Relaxed structures: Ta3W3Al2

The amount of Si in Ta3W3Al2 was varied, by putting it in place of one Al atom in cells of 32 and 16 atoms. In each cell the atoms and the lattice relaxed.

Si substituting for Al in Ta3W3Al2 (R32), 12.5% Si, relaxed in PBEsol (GPAW):
{"group": "R3", "cell": {"a": 14.273, "c": 8.72}, "sites": [["Al", "3a", 0, 0, 0.7505], ["Al", "9b", 0.0004, 0.5002, 0.2491], ["Al", "9b", 0.1667, 0.8332, 0.0842], ["Si", "3a", 0, 0, 0.2506], ["Ta", "9b", 0.0003, 0.6267, 0.5001], ["Ta", "9b", 0.0403, 0.207, 0.8331], ["Ta", "9b", 0.1255, 0.0006, 0.4985], ["Ta", "9b", 0.1676, 0.4613, 0.8344], ["W", "9b", 0.0006, 0.8767, 0.0014], ["W", "9b", 0.041, 0.834, 0.3316], ["W", "9b", 0.0416, 0.3334, 0.3331], ["W", "9b", 0.1668, 0.7087, 0.3341]]}

Si substituting for Al in Ta3W3Al2 (R32), 25% Si, relaxed in PBEsol (GPAW):
{"group": "R3", "cell": {"a": 7.124, "c": 17.416}, "sites": [["Al", "3a", 0, 0, 0.1247], ["Al", "3a", 0, 0, 0.6248], ["Al", "3a", 0, 0, 0.8755], ["Si", "3a", 0, 0, 0.3745], ["Ta", "9b", 0.0008, 0.2512, 0.2506], ["Ta", "9b", 0.0801, 0.4115, 0.4162], ["W", "9b", 0.0011, 0.7491, 0.0007], ["W", "9b", 0.0866, 0.6679, 0.166]]}
